Relaxed structures: BaMgO2

In BaMgO2, every Ba atom was replaced by Ca or Sr. Each began in the structure of BaMgO2, and the atoms and the lattice relaxed within its symmetry.

BaMgO2 (P4/nmm), relaxed in vdW-DF3-opt2 (Quantum ESPRESSO):
{"group": "P4/nmm", "origin": 2, "cell": {"a": 3.946, "c": 7.81}, "sites": [["Ba", "2c", 0.25, 0.25, 0.6773], ["Mg", "2c", 0.25, 0.25, 0.0797], ["O", "2a", 0.25, 0.75, 0], ["O", "2c", 0.25, 0.25, 0.3403]]}

CaMgO2 (P4/nmm), unstable to distortion according to a learned potential, relaxed in vdW-DF3-opt2 (Quantum ESPRESSO):
{"group": "P4/nmm", "origin": 2, "cell": {"a": 3.748, "c": 7.261}, "sites": [["Ca", "2c", 0.25, 0.25, 0.6623], ["Mg", "2c", 0.25, 0.25, 0.0867], ["O", "2a", 0.25, 0.75, 0], ["O", "2c", 0.25, 0.25, 0.36]]}

SrMgO2 (P4/nmm), unstable to distortion according to a learned potential, relaxed in vdW-DF3-opt2 (Quantum ESPRESSO):
{"group": "P4/nmm", "origin": 2, "cell": {"a": 3.825, "c": 7.513}, "sites": [["Mg", "2c", 0.25, 0.25, 0.0836], ["O", "2a", 0.25, 0.75, 0], ["O", "2c", 0.25, 0.25, 0.3505], ["Sr", "2c", 0.25, 0.25, 0.6708]]}

SrMgO2 (P4/nmm), held on the lattice of BaMgO2, relaxed in vdW-DF3-opt2 (Quantum ESPRESSO):
{"group": "P4/nmm", "origin": 2, "cell": {"a": 3.946, "c": 7.81}, "sites": [["Mg", "2c", 0.25, 0.25, 0.0816], ["O", "2a", 0.25, 0.75, 0], ["O", "2c", 0.25, 0.25, 0.3485], ["Sr", "2c", 0.25, 0.25, 0.6658]]}
